Orthorhombic EuTcGe from first principles

The starting structure is that of HoRuGe (Pnma), with Ho replaced by Eu, and Ru replaced by Tc.

Method
VASP relaxed the atoms and the lattice in PBE+U, with PBE PAW potentials (Ge_d, Tc_pv, Eu), a 520 eV cutoff, Gaussian smearing of 0.1 eV, U = 6 eV on Eu f and 4×6×4 k-points along the computed cell's own vectors. The spins are collinear and spin–orbit coupling is left out, so no moment has an orbital part. An atom's moment is the part within a sphere round it, so the atoms' moments needn't add up to the cell's. In a test, a search of spin orders like the one below ended with antiparallel spins for three in four known antiferromagnets, and with parallel ones for seven in eight ferromagnets.

Computing times, on virtual CPUs of a shared Intel Xeon server
Method | k-points | Work | Runs | Total CPU time
PBE+U (VASP) | 4×6×4 | 1 cell of 12 atoms, relaxed | 6 | 66 h
A total includes any relaxation, mostly from another method's geometry, and further runs for band edges, spin states, other properties or references, whose cells and meshes can differ.

The PBE+U formation energy is against the pure elements, each relaxed by the same method, and has no fitted corrections. In a test on known compounds, such values lay typically 0.05 eV per atom from measured enthalpies, and over 0.18 in one case of ten. It doesn't show whether the crystal is stable against other compounds.

Results
Net spin moment of the 12-atom cell: PBE+U gives 27.38 μB
Formation energy: PBE+U gives −0.113 eV/atom
Volume: PBE+U gives 20.68 Å³ per atom

In PBE+U the state given has parallel spins, and no gap or one of under 0.1 eV. Its spins started with sizes of 7 μB on Eu. The crystal was first relaxed from a start with parallel spins, and two other patterns of signs were then tried at that geometry. The first state is the one given. The nearest other had antiparallel spins that cancel, and lay 5 meV per atom of Eu above it. So small a difference leaves the true order open. The relaxation kept the symmetry of the atoms and their starting spins. Any distortions of under 0.02 Å were then averaged out.

Structure
The crystal is orthorhombic (Pnma). Its 12-atom cell in POSCAR format:
EuTcGe
1.0
7.6847 0 0
0 4.4481 0
0 0 7.2584
Ge Tc Eu
4 4 4
Direct
0.809 0.25 0.8863
0.191 0.75 0.1137
0.309 0.25 0.6137
0.691 0.75 0.3863
0.8621 0.75 0.0634
0.1379 0.25 0.9366
0.3621 0.75 0.4366
0.6379 0.25 0.5634
0.4898 0.25 0.1747
0.5102 0.75 0.8253
0.9898 0.25 0.3253
0.0102 0.75 0.6747

Spin moments in μB, in the same order of atoms:
PBE+U: 0.00 0.00 0.00 0.00 −0.25 −0.25 −0.25 −0.25 6.71 6.71 6.71 6.71